Nb3Si4As2 (C222)

Nb3Si4As2 was derived from V3Si4As2 (C222; itself made from VSi2 by substitution) by replacing V by Nb.

Method
Structure relaxed by PBEsol in the program GPAW. Relaxed separately: the machine-learned potential PET-OMat-S.

Computing times, on virtual CPUs of a shared server
Method | k-points | One run
PBEsol (GPAW) | 8×8×5 | 2.5 min on 4 CPUs
PET-OMat-S | n/a | under 1 s on 1 CPU
One run is the wall time to compute the 9-atom cell from scratch, at fixed geometry with those k-points, plus any analysis of its bands, orbitals and charges, which differs between methods.

The density of states is a broadened average over interpolated bands, and can be 20% or more from the value at the Fermi level itself.

Properties
Property | Method and value
Formation energy (eV/atom) | PBEsol gives −0.552, PET-OMat-S gives −0.422
Volume per atom (Å³) | PBEsol gives 14.91, PET-OMat-S gives 15.47
Bulk modulus (GPa) | PET-OMat-S gives 158
Density of states at E_F (states/eV per atom) | PBEsol gives 0.33

It has no band gap in PBEsol, and the states at the Fermi level are mainly Nb d.

Stability
At 0 K, PET-OMat-S finds no imaginary vibration in a supercell of 72 atoms.

Structure
The crystal is orthorhombic (C222). Its primitive cell in extended XYZ format, in Å:
9
Lattice="2.4075 -4.1701 0 2.4075 4.1701 0 0 0 6.6833" pbc="T T T"
Si 1.207 -0.663 5.627
Si 3.608 -0.663 1.056
Si 3.608 0.663 5.627
Si 1.207 0.663 1.056
Nb 1.204 -2.085 1.127
Nb 1.204 2.085 5.557
Nb 2.407 0 3.342
As 2.407 2.818 3.342
As 2.407 -2.818 3.342